Computed properties of Ag8Cu (R-3)

The starting structure is a calculated one from the Open Quantum Materials Database.

The geometry is from r2SCAN (our DFT code, 500 eV cutoff) under symmetry constraints. Values from PBEsol (our DFT code) and the machine-learned potential PET-MAD-S 1.6 follow a separate relaxation.

Computing times, on virtual CPUs of a shared Intel Xeon server
Method | k-points | One run
r2SCAN (our DFT code) | 8×8×8 | 2.9 min on 1 CPU
r2SCAN (VASP) | 8×8×8 | not given
PBEsol (our DFT code) | 8×8×8 | 2.1 min on 1 CPU
r2SCAN+SOC (our DFT code) | 8×8×8 | 2.1 min on 6 CPUs
HSE06 (our DFT code) | 8×8×8 | 74 s on 16 CPUs
HISS (our DFT code) | 8×8×8 | 77 s on 16 CPUs
PET-MAD-S 1.6 | n/a | under 1 s on 1 CPU
One run is the wall time to compute the 9-atom cell from scratch, at fixed geometry with those k-points, plus any analysis of its bands, orbitals and charges, which differs between methods.

The density of states is a broadened average over interpolated bands, and can be 20% or more from the value at the Fermi level itself.

Property | Method and value
Formation energy (eV/atom) | r2SCAN gives 0.044, PBEsol gives 0.038, PET-MAD-S 1.6 gives 0.045
Volume per atom (Å³) | r2SCAN gives 16.69, PBEsol gives 16.12, PET-MAD-S 1.6 gives 16.80
Bulk modulus (GPa) | PBEsol gives 123, PET-MAD-S 1.6 gives 90
Density of states at E_F (states/eV per atom) | r2SCAN gives 0.27, PBEsol gives 0.28
Highest phonon at Γ (cm⁻¹) | PBEsol gives 178, PET-MAD-S 1.6 gives 160

It has no band gap in r2SCAN. It has none in HSE06 or HISS either.

At 0 K, PBEsol finds no imaginary vibration at the zone centre. In r2SCAN it is unstable against its elements.

data_Ag8Cu
_symmetry_space_group_name_H-M 'R-3'
_symmetry_Int_Tables_number 148
_cell_length_a 4.973
_cell_length_b 4.973
_cell_length_c 21.046
_cell_angle_alpha 90
_cell_angle_beta 90
_cell_angle_gamma 120
loop_
_atom_site_label
_atom_site_fract_x
_atom_site_fract_y
_atom_site_fract_z
Cu1 0 0 0
Ag1 0 0 0.3333
Ag2 0.3383 0.0045 0.2236